Orthorhombic MnBAsO from first principles

The starting structure is a calculated one from the Open Quantum Materials Database.

Method
Structure relaxed by PBEsol in our DFT code.

Computing times, on virtual CPUs of a shared AMD EPYC server
Method | k-points | One run
PBEsol (our DFT code) | 7×5×4 | 1.9 min on 1 CPU
r2SCAN (VASP) | 7×5×4 | not given
TM (VASP) | 7×5×4 | not given
HSE06 (VASP) | 4×3×2 | not given
PBEsol+DMFT (w2dynamics) | 12×8×4 | not given
One run is the wall time to compute the 16-atom cell from scratch, at fixed geometry with those k-points, plus any analysis of its bands, orbitals and charges, which differs between methods. DMFT's k-points and times are for primitive cells, which can have fewer atoms, and one run covers its bands and all the iterations of its loop.

A machine-learned potential finds that this structure, once disturbed, distorts and gains at least 142 meV per atom. The formation energy's elemental references include antiferromagnetic fcc Mn. Bulk MnBAsO was computed with one antiparallel order, which can lower its symmetry. At its relaxed geometry under PBEsol, the parallel order ends about 275 meV per magnetic atom higher, and no other order was tried.

Structure
data_MnBAsO
_symmetry_space_group_name_H-M 'Pmc21'
_symmetry_Int_Tables_number 26
_cell_length_a 2.977
_cell_length_b 8.106
_cell_length_c 4.359
_cell_angle_alpha 90
_cell_angle_beta 90
_cell_angle_gamma 90
loop_
_atom_site_label
_atom_site_fract_x
_atom_site_fract_y
_atom_site_fract_z
B1 0.5 0.4178 0.4028
O1 0.5 0.445 0.089
Mn1 0 0.0801 0.9976
As1 0 0.2242 0.5031

B has 2 As at 2.21 and 2 O at 1.38 to 1.39 Å.

Properties
Method | Formation energy (eV/atom) | Volume per atom (Å³)
PBEsol | −0.653 | 13.15

It has no band gap in PBEsol. The hybrid HSE06 in our DFT code has no result, as its relaxation didn't settle in 14 steps. The hybrid HISS in our DFT code has no result, as its relaxation didn't settle in 14 steps. Dynamical mean-field theory (PBEsol+DMFT in w2dynamics; U = 6.8 eV and J = 0.76 eV on Mn d; a static U of 2 eV on As p and 8 eV on O p) describes the paramagnet at 600 K. Such results depend on U and J, and some true Mott insulators stay metals. The paramagnet is a bad metal with frozen moments, and no quasiparticles at the Fermi level. It has unscreened d moments of up to 4.5 μB.